Relaxed structures: NbSi3C4

In NbSi3C4, one Nb atom in 4 was replaced by V or Ga. All runs used one cell of 32 atoms, in which the atoms and the lattice relaxed.

NbSi3C4 (P3m1), relaxed in r2SCAN (VASP):
{"group": "P3m1", "cell": {"a": 3.133, "c": 10.627}, "sites": [["C", "1a", 0, 0, 0.0056], ["C", "1a", 0, 0, 0.4764], ["C", "1b", "1/3", "2/3", 0.7704], ["C", "1c", "2/3", "1/3", 0.2422], ["Nb", "1b", "1/3", "2/3", 0.5663], ["Si", "1a", 0, 0, 0.299], ["Si", "1a", 0, 0, 0.8254], ["Si", "1c", "2/3", "1/3", 0.0627]]}

V substituting for Nb in NbSi3C4 (P3m1), 1 in 4, spin-polarized, relaxed in r2SCAN (VASP):
{"group": "P3m1", "cell": {"a": 6.242, "c": 10.559}, "sites": [["C", "1a", 0, 0, 0.2365], ["C", "1b", "1/3", "2/3", 0.5209], ["C", "1b", "1/3", "2/3", 0.9946], ["C", "1c", "2/3", "1/3", 0.7555], ["C", "3d", 0.0002, 0.5001, 0.2305], ["C", "3d", 0.1668, 0.3336, 0.7571], ["C", "3d", 0.3188, 0.1594, 0.5207], ["C", "3d", 0.3328, 0.1664, 0.9952], ["Nb", "3d", 0.5027, 0.0054, 0.4327], ["Si", "1b", "1/3", "2/3", 0.175], ["Si", "1b", "1/3", "2/3", 0.6997], ["Si", "1c", "2/3", "1/3", 0.9374], ["Si", "3d", 0.1665, 0.3331, 0.9374], ["Si", "3d", 0.3301, 0.1651, 0.1767], ["Si", "3d", 0.3313, 0.1657, 0.6993], ["V", "1a", 0, 0, 0.4396]]}

V substituting for Nb in NbSi3C4 (P3m1), 1 in 4, spin-polarized, relaxed in PBEsol (VASP):
{"group": "P3m1", "cell": {"a": 6.231, "c": 10.536}, "sites": [["C", "1a", 0, 0, 0.238], ["C", "1b", "1/3", "2/3", 0.5207], ["C", "1b", "1/3", "2/3", 0.9948], ["C", "1c", "2/3", "1/3", 0.7552], ["C", "3d", 0.0001, 0.5001, 0.2314], ["C", "3d", 0.1667, 0.3334, 0.7569], ["C", "3d", 0.3182, 0.1591, 0.5191], ["C", "3d", 0.3329, 0.1665, 0.9956], ["Nb", "3d", 0.502, 0.0041, 0.4325], ["Si", "1b", "1/3", "2/3", 0.1758], ["Si", "1b", "1/3", "2/3", 0.7], ["Si", "1c", "2/3", "1/3", 0.9375], ["Si", "3d", 0.1665, 0.3329, 0.9376], ["Si", "3d", 0.3299, 0.1649, 0.1776], ["Si", "3d", 0.3315, 0.1658, 0.6986], ["V", "1a", 0, 0, 0.4379]]}

Ga substituting for Nb in NbSi3C4 (P3m1), 1 in 4, relaxed in r2SCAN (VASP):
{"group": "P3m1", "cell": {"a": 6.252, "c": 10.569}, "sites": [["C", "1a", 0, 0, 0.2345], ["C", "1b", "1/3", "2/3", 0.5179], ["C", "1b", "1/3", "2/3", 0.9949], ["C", "1c", "2/3", "1/3", 0.7562], ["C", "3d", 0.0004, 0.5002, 0.2308], ["C", "3d", 0.1669, 0.3339, 0.7573], ["C", "3d", 0.3286, 0.1643, 0.5228], ["C", "3d", 0.3325, 0.1662, 0.9953], ["Ga", "1a", 0, 0, 0.4302], ["Nb", "3d", 0.5044, 0.0089, 0.4346], ["Si", "1b", "1/3", "2/3", 0.1752], ["Si", "1b", "1/3", "2/3", 0.6997], ["Si", "1c", "2/3", "1/3", 0.9373], ["Si", "3d", 0.1667, 0.3334, 0.9375], ["Si", "3d", 0.3315, 0.1657, 0.6998], ["Si", "3d", 0.3333, 0.1667, 0.176]]}

Ga substituting for Nb in NbSi3C4 (P3m1), 1 in 4, relaxed in PBEsol (VASP):
{"group": "P3m1", "cell": {"a": 6.241, "c": 10.558}, "sites": [["C", "1a", 0, 0, 0.2344], ["C", "1b", "1/3", "2/3", 0.5185], ["C", "1b", "1/3", "2/3", 0.9952], ["C", "1c", "2/3", "1/3", 0.7558], ["C", "3d", 0.0003, 0.5001, 0.2317], ["C", "3d", 0.1669, 0.3337, 0.7574], ["C", "3d", 0.3284, 0.1642, 0.5219], ["C", "3d", 0.3327, 0.1664, 0.9955], ["Ga", "1a", 0, 0, 0.4283], ["Nb", "3d", 0.5036, 0.0072, 0.4341], ["Si", "1b", "1/3", "2/3", 0.1759], ["Si", "1b", "1/3", "2/3", 0.7002], ["Si", "1c", "2/3", "1/3", 0.9373], ["Si", "3d", 0.1667, 0.3333, 0.9377], ["Si", "3d", 0.3315, 0.1658, 0.6995], ["Si", "3d", 0.3334, 0.1667, 0.1764]]}
